Relaxed structures: Sc2InGaN4

In Sc2InGaN4, one In atom in 4 was replaced by Cd, Sn or Hg. All runs used one cell of 32 atoms, in which the atoms and the lattice relaxed.

Sc2InGaN4 (R3m), relaxed in r2SCAN+rVV10:
{"group": "R3m", "cell": {"a": 3.167, "c": 30.71}, "sites": [["Ga", "3a", 0, 0, 0.2516], ["In", "3a", 0, 0, 0.5014], ["N", "3a", 0, 0, 0.1234], ["N", "3a", 0, 0, 0.3734], ["N", "3a", 0, 0, 0.6231], ["N", "3a", 0, 0, 0.8804], ["Sc", "3a", 0, 0, 0.749], ["Sc", "3a", 0, 0, 0.9976]]}

Cd substituting for In in Sc2InGaN4 (R3m), 1 in 4, relaxed in r2SCAN:
{"group": "R3m", "cell": {"a": 6.35, "c": 30.876}, "sites": [["Cd", "3a", 0, 0, 0.001], ["Ga", "3a", 0, 0, 0.7512], ["Ga", "9b", 0.0023, 0.5011, 0.7512], ["In", "9b", 0.0005, 0.5002, 0.0013], ["N", "3a", 0, 0, 0.1234], ["N", "3a", 0, 0, 0.3802], ["N", "3a", 0, 0, 0.6236], ["N", "3a", 0, 0, 0.8736], ["N", "9b", 0.0017, 0.5008, 0.1238], ["N", "9b", 0.0079, 0.504, 0.382], ["N", "9b", 0.167, 0.3341, 0.2064], ["N", "9b", 0.1703, 0.3405, 0.9553], ["Sc", "3a", 0, 0, 0.2482], ["Sc", "3a", 0, 0, 0.4978], ["Sc", "9b", 0.0006, 0.5003, 0.4974], ["Sc", "9b", 0.1676, 0.3351, 0.5828]]}

Cd substituting for In in Sc2InGaN4 (R3m), 1 in 4, relaxed in PBEsol:
{"group": "R3m", "cell": {"a": 6.328, "c": 30.717}, "sites": [["Cd", "3a", 0, 0, 0.0006], ["Ga", "3a", 0, 0, 0.7515], ["Ga", "9b", 0.0023, 0.5012, 0.7515], ["In", "9b", 0.0004, 0.5002, 0.0011], ["N", "3a", 0, 0, 0.1238], ["N", "3a", 0, 0, 0.3803], ["N", "3a", 0, 0, 0.6231], ["N", "3a", 0, 0, 0.8735], ["N", "9b", 0.0016, 0.5008, 0.1242], ["N", "9b", 0.0073, 0.5037, 0.382], ["N", "9b", 0.167, 0.334, 0.2064], ["N", "9b", 0.1701, 0.3402, 0.9549], ["Sc", "3a", 0, 0, 0.2481], ["Sc", "3a", 0, 0, 0.498], ["Sc", "9b", 0.0006, 0.5003, 0.4976], ["Sc", "9b", 0.1676, 0.3351, 0.5827]]}

Cd substituting for In in Sc2InGaN4 (R3m), 1 in 4, relaxed in r2SCAN+rVV10:
{"group": "R3m", "cell": {"a": 6.336, "c": 30.802}, "sites": [["Cd", "3a", 0, 0, 0.499], ["Ga", "3a", 0, 0, 0.7488], ["Ga", "9b", 0.1678, 0.3355, 0.0821], ["In", "9b", 0.1669, 0.3338, 0.832], ["N", "3a", 0, 0, 0.1198], ["N", "3a", 0, 0, 0.3767], ["N", "3a", 0, 0, 0.6265], ["N", "3a", 0, 0, 0.8764], ["N", "9b", 0.0007, 0.5003, 0.6269], ["N", "9b", 0.0071, 0.5036, 0.878], ["N", "9b", 0.1675, 0.3349, 0.7096], ["N", "9b", 0.1706, 0.3411, 0.4514], ["Sc", "3a", 0, 0, 0.0022], ["Sc", "3a", 0, 0, 0.2518], ["Sc", "9b", 0.0017, 0.5009, 0.2505], ["Sc", "9b", 0.167, 0.3339, 0.3359]]}

Sn substituting for In in Sc2InGaN4 (R3m), 1 in 4, relaxed in r2SCAN:
{"group": "R3m", "cell": {"a": 6.334, "c": 30.836}, "sites": [["Ga", "3a", 0, 0, 0.7542], ["Ga", "9b", 0.1668, 0.3337, 0.0854], ["In", "9b", 0.1671, 0.3341, 0.335], ["N", "3a", 0, 0, 0.1224], ["N", "3a", 0, 0, 0.3801], ["N", "3a", 0, 0, 0.6238], ["N", "3a", 0, 0, 0.8733], ["N", "9b", 0.0009, 0.5005, 0.8736], ["N", "9b", 0.0077, 0.5039, 0.6251], ["N", "9b", 0.1677, 0.3355, 0.4551], ["N", "9b", 0.1721, 0.3443, 0.7119], ["Sc", "3a", 0, 0, 0.2488], ["Sc", "3a", 0, 0, 0.498], ["Sc", "9b", 0.0015, 0.5007, 0.2483], ["Sc", "9b", 0.1672, 0.3344, 0.8318], ["Sn", "3a", 0, 0, 0.0011]]}

Sn substituting for In in Sc2InGaN4 (R3m), 1 in 4, relaxed in PBEsol:
{"group": "R3m", "cell": {"a": 6.311, "c": 30.708}, "sites": [["Ga", "3a", 0, 0, 0.7542], ["Ga", "9b", 0.167, 0.334, 0.0857], ["In", "9b", 0.167, 0.3341, 0.3347], ["N", "3a", 0, 0, 0.1228], ["N", "3a", 0, 0, 0.3803], ["N", "3a", 0, 0, 0.6233], ["N", "3a", 0, 0, 0.8733], ["N", "9b", 0.0009, 0.5005, 0.8736], ["N", "9b", 0.0075, 0.5037, 0.6245], ["N", "9b", 0.1676, 0.3353, 0.4556], ["N", "9b", 0.1716, 0.3432, 0.7121], ["Sc", "3a", 0, 0, 0.2487], ["Sc", "3a", 0, 0, 0.4981], ["Sc", "9b", 0.0015, 0.5008, 0.2481], ["Sc", "9b", 0.1671, 0.3343, 0.8319], ["Sn", "3a", 0, 0, 0.0009]]}

Sn substituting for In in Sc2InGaN4 (R3m), 1 in 4, relaxed in r2SCAN+rVV10:
{"group": "R3m", "cell": {"a": 6.319, "c": 30.766}, "sites": [["Ga", "3a", 0, 0, 0.7541], ["Ga", "9b", 0.1669, 0.3338, 0.0854], ["In", "9b", 0.167, 0.3341, 0.335], ["N", "3a", 0, 0, 0.1224], ["N", "3a", 0, 0, 0.3802], ["N", "3a", 0, 0, 0.6238], ["N", "3a", 0, 0, 0.8733], ["N", "9b", 0.0009, 0.5005, 0.8736], ["N", "9b", 0.0077, 0.5038, 0.6251], ["N", "9b", 0.1677, 0.3354, 0.4551], ["N", "9b", 0.172, 0.344, 0.7119], ["Sc", "3a", 0, 0, 0.2488], ["Sc", "3a", 0, 0, 0.498], ["Sc", "9b", 0.0015, 0.5008, 0.2483], ["Sc", "9b", 0.1672, 0.3343, 0.8318], ["Sn", "3a", 0, 0, 0.0011]]}

Hg substituting for In in Sc2InGaN4 (R3m), 1 in 4, spin-polarized, relaxed in r2SCAN:
{"group": "R3m", "cell": {"a": 6.358, "c": 30.926}, "sites": [["Ga", "3a", 0, 0, 0.7532], ["Ga", "9b", 0.0014, 0.5007, 0.7516], ["Hg", "3a", 0, 0, 0.9999], ["In", "9b", 0.0006, 0.5003, 0.0013], ["N", "3a", 0, 0, 0.1233], ["N", "3a", 0, 0, 0.38], ["N", "3a", 0, 0, 0.624], ["N", "3a", 0, 0, 0.8737], ["N", "9b", 0.0003, 0.5001, 0.1235], ["N", "9b", 0.0072, 0.5036, 0.3819], ["N", "9b", 0.1673, 0.3346, 0.2063], ["N", "9b", 0.172, 0.3441, 0.955], ["Sc", "3a", 0, 0, 0.2476], ["Sc", "3a", 0, 0, 0.4981], ["Sc", "9b", 0.1667, 0.3334, 0.8311], ["Sc", "9b", 0.1673, 0.3347, 0.5827]]}

Hg substituting for In in Sc2InGaN4 (R3m), 1 in 4, spin-polarized, relaxed in PBEsol:
{"group": "R3m", "cell": {"a": 6.334, "c": 30.775}, "sites": [["Ga", "3a", 0, 0, 0.2468], ["Ga", "9b", 0.1674, 0.3348, 0.5815], ["Hg", "3a", 0, 0, 0.0003], ["In", "9b", 0.1669, 0.3338, 0.3321], ["N", "3a", 0, 0, 0.1263], ["N", "3a", 0, 0, 0.3765], ["N", "3a", 0, 0, 0.6199], ["N", "3a", 0, 0, 0.8763], ["N", "9b", 0.0012, 0.5006, 0.127], ["N", "9b", 0.0105, 0.5052, 0.3787], ["N", "9b", 0.167, 0.3339, 0.2095], ["N", "9b", 0.1701, 0.3402, 0.9513], ["Sc", "3a", 0, 0, 0.5018], ["Sc", "3a", 0, 0, 0.7526], ["Sc", "9b", 0.0013, 0.5007, 0.7507], ["Sc", "9b", 0.1667, 0.3335, 0.8356]]}

Hg substituting for In in Sc2InGaN4 (R3m), 1 in 4, spin-polarized, relaxed in r2SCAN+rVV10:
{"group": "R3m", "cell": {"a": 6.343, "c": 30.846}, "sites": [["Ga", "3a", 0, 0, 0.7532], ["Ga", "9b", 0.0014, 0.5007, 0.7516], ["Hg", "3a", 0, 0, 0.9999], ["In", "9b", 0.0006, 0.5003, 0.0014], ["N", "3a", 0, 0, 0.1232], ["N", "3a", 0, 0, 0.38], ["N", "3a", 0, 0, 0.624], ["N", "3a", 0, 0, 0.8737], ["N", "9b", 0.0003, 0.5002, 0.1234], ["N", "9b", 0.0071, 0.5036, 0.3819], ["N", "9b", 0.1673, 0.3346, 0.2063], ["N", "9b", 0.172, 0.344, 0.955], ["Sc", "3a", 0, 0, 0.2476], ["Sc", "3a", 0, 0, 0.498], ["Sc", "9b", 0.1667, 0.3333, 0.831], ["Sc", "9b", 0.1673, 0.3346, 0.5827]]}
